Relaxed structures: PtN2

In PtN2, one Pt atom in 8 was replaced by Be or Sc. All runs used one cell of 24 atoms, in which the atoms and the lattice relaxed.

Be substituting for Pt in PtN2 (Pa-3), 1 in 8, relaxed in r2SCAN (VASP):
{"group": "R-3", "cell": {"a": 6.795, "c": 16.633}, "sites": [["Be", "3a", 0, 0, 0], ["N", "6c", 0, 0, 0.2079], ["N", "6c", 0, 0, 0.2924], ["N", "18f", 0.0506, 0.4444, 0.2372], ["N", "18f", 0.0542, 0.2707, 0.0676], ["Pt", "3b", 0, 0, 0.5], ["Pt", "9d", 0, 0.5, 0.5], ["Pt", "9e", 0, 0.5, 0]]}

Be substituting for Pt in PtN2 (Pa-3), 1 in 8, relaxed in PBEsol (VASP):
{"group": "R-3", "cell": {"a": 6.754, "c": 16.527}, "sites": [["Be", "3a", 0, 0, 0], ["N", "6c", 0, 0, 0.2076], ["N", "6c", 0, 0, 0.2927], ["N", "18f", 0.051, 0.4439, 0.2372], ["N", "18f", 0.0531, 0.2708, 0.0676], ["Pt", "3b", 0, 0, 0.5], ["Pt", "9d", 0, 0.5, 0.5], ["Pt", "9e", 0, 0.5, 0]]}

Sc substituting for Pt in PtN2 (Pa-3), 1 in 8, relaxed in r2SCAN (VASP):
{"group": "R-3", "cell": {"a": 6.893, "c": 16.881}, "sites": [["N", "6c", 0, 0, 0.2078], ["N", "6c", 0, 0, 0.2919], ["N", "18f", 0.0461, 0.4366, 0.7383], ["N", "18f", 0.0568, 0.2757, 0.569], ["Pt", "3b", 0, 0, 0.5], ["Pt", "9d", 0, 0.5, 0.5], ["Pt", "9e", 0, 0.5, 0], ["Sc", "3a", 0, 0, 0]]}

Sc substituting for Pt in PtN2 (Pa-3), 1 in 8, relaxed in PBEsol (VASP):
{"group": "R-3", "cell": {"a": 6.849, "c": 16.778}, "sites": [["N", "6c", 0, 0, 0.2076], ["N", "6c", 0, 0, 0.2922], ["N", "18f", 0.0458, 0.4356, 0.7384], ["N", "18f", 0.0558, 0.2753, 0.569], ["Pt", "3b", 0, 0, 0.5], ["Pt", "9d", 0, 0.5, 0.5], ["Pt", "9e", 0, 0.5, 0], ["Sc", "3a", 0, 0, 0]]}
